Relaxed structures: Ag2Al3

Films of Ag2Al3 with (001) faces were cut to different thicknesses. Each has the bulk's composition, and bare surfaces. Indices refer to the conventional cell of the ordered crystal (C2/m). The in-plane lattice was held at the bulk's, and all atoms relaxed.

Ag2Al3 (C2/m), relaxed in PBE (VASP):
{"group": "C2/m", "cell": {"a": 8.737, "b": 3.953, "c": 6.295, "beta": 127.63}, "sites": [["Ag", "4i", 0.1927, 0.5, 0.7849], ["Al", "2b", 0, 0.5, 0], ["Al", "4i", 0.0956, 0, 0.392]]}

The (001) surface of Ag2Al3 (C2/m), 5.0 Å film, relaxed in PBE (VASP):
5
Lattice="3.9532 0 0 -1.9766 4.3682 0 0 0 16.9331" pbc="T T F"
Al 1.977 1.398 6.777
Ag 0 3.108 7.302
Al 0 0.55 8.467
Ag 1.977 2.361 9.632
Al 0 4.071 10.156

The (001) surface of Ag2Al3 (C2/m), 10.0 Å film, relaxed in PBE (VASP):
10
Lattice="3.9532 0 0 -1.9766 4.3682 0 0 0 21.9486" pbc="T T F"
Al 1.977 1.49 6.841
Ag 0 3.187 7.478
Al 0 0.55 8.467
Ag 1.977 2.445 9.648
Al 0 4.281 10.417
Al 0 1.738 11.531
Ag 1.977 3.574 12.3
Al 1.977 1.101 13.481
Ag 0 2.833 14.47
Al 0 0.161 15.107

The (001) surface of Ag2Al3 (C2/m), 15.0 Å film, relaxed in PBE (VASP):
15
Lattice="3.9532 0 0 -1.9766 4.3682 0 0 0 26.9641" pbc="T T F"
Al 1.977 1.602 6.843
Ag 0 3.296 7.477
Al 0 0.673 8.506
Ag 1.977 2.564 9.681
Al 1.977 0.006 10.464
Al 0 1.813 11.521
Ag 1.977 3.661 12.449
Al 1.977 1.101 13.482
Ag 0 2.909 14.515
Al 0 0.389 15.443
Al 1.977 2.196 16.501
Ag 0 4.006 17.283
Al 0 1.529 18.458
Ag 1.977 3.274 19.487
Al 1.977 0.6 20.121
